Relaxed structures: AlPd3

In AlPd3, every Pd atom was replaced by Zn, Pt or Au. Each began in the structure of AlPd3, and the atoms and the lattice relaxed within its symmetry.

AlPd3 (Pm-3m), relaxed in vdW-DF-cx (VASP):
{"group": "Pm-3m", "cell": {"a": 3.858}, "sites": [["Al", "1a", 0, 0, 0], ["Pd", "3c", 0, 0.5, 0.5]]}

AlPd3 (Pm-3m), relaxed in rMS-RPBEl (VASP):
{"group": "Pm-3m", "cell": {"a": 3.867}, "sites": [["Al", "1a", 0, 0, 0], ["Pd", "3c", 0, 0.5, 0.5]]}

AlPd3 (Pm-3m), relaxed in r2SCAN+D3(BJ) (our DFT code):
{"group": "Pm-3m", "cell": {"a": 3.85}, "sites": [["Al", "1a", 0, 0, 0], ["Pd", "3c", 0, 0.5, 0.5]]}

AlPd3 (Pm-3m), relaxed in HISS (our DFT code):
{"group": "Pm-3m", "cell": {"a": 3.87}, "sites": [["Al", "1a", 0, 0, 0], ["Pd", "3c", 0, 0.5, 0.5]]}

AlZn3 (R-3m), relaxed in vdW-DF-cx (VASP) (doubtful: the k-mesh, or the interpolation on it, may be too coarse):
{"group": "R-3m", "cell": {"a": 5.6, "c": 6.635}, "sites": [["Al", "3a", 0, 0, 0], ["Zn", "9e", 0, 0.5, 0]]}

AlZn3 (R-3m), relaxed in rMS-RPBEl (VASP) (doubtful: the k-mesh, or the interpolation on it, may be too coarse):
{"group": "R-3m", "cell": {"a": 5.569, "c": 6.667}, "sites": [["Al", "3a", 0, 0, 0], ["Zn", "9e", 0, 0.5, 0]]}

AlZn3 (R-3m), relaxed in r2SCAN+D3(BJ) (our DFT code) (doubtful: the k-mesh, or the interpolation on it, may be too coarse):
{"group": "R-3m", "cell": {"a": 5.534, "c": 6.572}, "sites": [["Al", "3a", 0, 0, 0], ["Zn", "9e", 0, 0.5, 0]]}

AlZn3 (R-3m), relaxed in HISS (our DFT code) (doubtful: the k-mesh, or the interpolation on it, may be too coarse):
{"group": "R-3m", "cell": {"a": 5.806, "c": 6.385}, "sites": [["Al", "3a", 0, 0, 0], ["Zn", "9e", 0, 0.5, 0]]}

AlZn3 (R-3m), relaxed in HSE06 (our DFT code) (doubtful: it relaxed to a cell whose proportions differ from the given one's by over 8%):
{"group": "R-3m", "cell": {"a": 5.858, "c": 6.357}, "sites": [["Al", "3a", 0, 0, 0], ["Zn", "9e", 0, 0.5, 0]]}

AlPt3 (Pm-3m), relaxed in vdW-DF-cx (VASP):
{"group": "Pm-3m", "cell": {"a": 3.885}, "sites": [["Al", "1a", 0, 0, 0], ["Pt", "3c", 0, 0.5, 0.5]]}

AlPt3 (Pm-3m), relaxed in rMS-RPBEl (VASP):
{"group": "Pm-3m", "cell": {"a": 3.871}, "sites": [["Al", "1a", 0, 0, 0], ["Pt", "3c", 0, 0.5, 0.5]]}

AlAu3 (Pm-3m), unstable to distortion according to a learned potential, relaxed in r2SCAN (our DFT code):
{"group": "Pm-3m", "cell": {"a": 4.067}, "sites": [["Al", "1a", 0, 0, 0], ["Au", "3c", 0, 0.5, 0.5]]}

AlAu3 (Pm-3m), unstable to distortion according to a learned potential, relaxed in vdW-DF-cx (VASP):
{"group": "Pm-3m", "cell": {"a": 4.051}, "sites": [["Al", "1a", 0, 0, 0], ["Au", "3c", 0, 0.5, 0.5]]}

AlAu3 (Pm-3m), unstable to distortion according to a learned potential, relaxed in rMS-RPBEl (VASP):
{"group": "Pm-3m", "cell": {"a": 4.046}, "sites": [["Al", "1a", 0, 0, 0], ["Au", "3c", 0, 0.5, 0.5]]}

AlAu3 (Pm-3m), unstable to distortion according to a learned potential, relaxed in r2SCAN+D3(BJ) (our DFT code):
{"group": "Pm-3m", "cell": {"a": 4.043}, "sites": [["Al", "1a", 0, 0, 0], ["Au", "3c", 0, 0.5, 0.5]]}

AlAu3 (Pm-3m), unstable to distortion according to a learned potential, relaxed in HISS (our DFT code):
{"group": "Pm-3m", "cell": {"a": 4.062}, "sites": [["Al", "1a", 0, 0, 0], ["Au", "3c", 0, 0.5, 0.5]]}

AlAu3 (Pm-3m), unstable to distortion according to a learned potential, relaxed in HSE06 (our DFT code):
{"group": "Pm-3m", "cell": {"a": 4.069}, "sites": [["Al", "1a", 0, 0, 0], ["Au", "3c", 0, 0.5, 0.5]]}

AlZn3 (Pm-3m), held on the lattice of AlPd3, relaxed in r2SCAN (our DFT code):
{"group": "Pm-3m", "cell": {"a": 3.872}, "sites": [["Al", "1a", 0, 0, 0], ["Zn", "3c", 0, 0.5, 0.5]]}

AlZn3 (Pm-3m), held on the lattice of AlPd3, relaxed in PBEsol (our DFT code):
{"group": "Pm-3m", "cell": {"a": 3.85}, "sites": [["Al", "1a", 0, 0, 0], ["Zn", "3c", 0, 0.5, 0.5]]}

AlZn3 (Pm-3m), held on the lattice of AlPd3, relaxed in vdW-DF-cx (VASP):
{"group": "Pm-3m", "cell": {"a": 3.858}, "sites": [["Al", "1a", 0, 0, 0], ["Zn", "3c", 0, 0.5, 0.5]]}

AlZn3 (Pm-3m), held on the lattice of AlPd3, relaxed in rMS-RPBEl (VASP):
{"group": "Pm-3m", "cell": {"a": 3.867}, "sites": [["Al", "1a", 0, 0, 0], ["Zn", "3c", 0, 0.5, 0.5]]}

AlZn3 (Pm-3m), held on the lattice of AlPd3, relaxed in r2SCAN+D3(BJ) (our DFT code):
{"group": "Pm-3m", "cell": {"a": 3.85}, "sites": [["Al", "1a", 0, 0, 0], ["Zn", "3c", 0, 0.5, 0.5]]}

AlZn3 (Pm-3m), held on the lattice of AlPd3, relaxed in HISS (our DFT code):
{"group": "Pm-3m", "cell": {"a": 3.87}, "sites": [["Al", "1a", 0, 0, 0], ["Zn", "3c", 0, 0.5, 0.5]]}

AlZn3 (Pm-3m), held on the lattice of AlPd3, relaxed in HSE06 (our DFT code):
{"group": "Pm-3m", "cell": {"a": 3.873}, "sites": [["Al", "1a", 0, 0, 0], ["Zn", "3c", 0, 0.5, 0.5]]}
